Tetragonal Mn2Pd12BiSb from first principles

This crystal was derived from MnPd6Bi (P4/mmm) by replacing 50% of the Bi by Sb in an ordered pattern.

r2SCAN: meta-GGA DFT (VASP), gave the structure
PBEsol: plane-wave DFT (VASP), relaxed for itself
PET-OMat-S: machine-learned potential, relaxed for itself

Computing times, on virtual CPUs of a shared Intel Xeon server
Method | k-points | One run
r2SCAN (VASP) | 6×6×6 | not given
r2SCAN (GPAW) | 6×6×6 | 40 min on 8 CPUs
PBEsol (VASP) | 6×6×6 | not given
TASK (VASP) | 6×6×6 | not given
PET-OMat-S | n/a | under 1 s on 1 CPU
PBEsol+DMFT (w2dynamics) | 6×6×6 | not given
One run is the wall time to compute the 16-atom cell from scratch, at fixed geometry with those k-points, plus any analysis of its bands, orbitals and charges, which differs between methods. DMFT's k-points and times are for primitive cells, which can have fewer atoms, and one run covers its bands and all the iterations of its loop.

The formation energy's elemental references include antiferromagnetic fcc Mn. Bulk Mn2Pd12BiSb was computed with parallel spins. At its relaxed geometry under PBEsol, one antiparallel start ends about 45 meV per magnetic atom higher, and no other order was tried. The k-mesh alone can make changes of about 3% in the density of states, so its trend here is hardly resolved.

Property | r2SCAN | PBEsol | PET-OMat-S
Formation energy (eV/atom) | −0.349 | −0.264 | −0.291
Spin moment per atom (μB) | 0.62 | 0.58 | n/a
Volume per atom (Å³) | 15.84 | 15.32 | 16.10
Bulk modulus (GPa) | n/a | n/a | 138

It has no band gap in r2SCAN, and the states at the Fermi level are mainly Pd d. Dynamical mean-field theory (PBEsol+DMFT in w2dynamics; U = 6 eV and J = 0.76 eV on Mn d; U = 5.1 eV and J = 0.7 eV on Pd d; a static U of 2 eV on Sb p) describes the paramagnet at 600 K. Such results depend on U and J, and some true Mott insulators stay metals. The paramagnet is a metal whose carriers scatter off the localised d electrons of Mn, so no mass enhancement is given. It has unscreened d moments of up to 4.1 μB.

At 0 K, PET-OMat-S finds no imaginary vibration in a supercell of 64 atoms.

The crystal is tetragonal (I4/mmm). Its primitive cell in extended XYZ format, in Å:
16
Lattice="-3.9993 3.9993 0 -3.9993 -3.9993 0 3.9993 0 7.9226" pbc="T T T"
Mn -3.999 0 7.897
Mn -3.999 0 0.026
Pd -2 -2 0
Pd -2 2 0
Pd -2 -2 3.961
Pd -2 2 3.961
Pd -3.999 -2.023 1.912
Pd -3.999 2.023 1.912
Pd 0 1.976 6.011
Pd 0 -1.976 6.011
Pd -6.022 0 1.912
Pd -1.976 0 1.912
Pd 1.976 0 6.011
Pd -1.976 0 6.011
Sb 0 0 3.961
Bi -3.999 0 3.961